Relaxed structures: YSc4N5

In YSc4N5, every Sc atom was replaced by Al, Ga or In. Each began in the structure of YSc4N5, and the atoms and the lattice relaxed within its symmetry.

YIn4N5 (Immm), held on the lattice of YSc4N5, relaxed in PBE (Quantum ESPRESSO):
{"group": "Immm", "cell": {"a": 3.243, "b": 4.612, "c": 16.258}, "sites": [["In", "4i", 0, 0, 0.1011], ["In", "4i", 0, 0, 0.2995], ["N", "2b", 0, 0.5, 0.5], ["N", "4j", 0, 0.5, 0.1033], ["N", "4j", 0, 0.5, 0.3007], ["Y", "2c", 0, 0, 0.5]]}
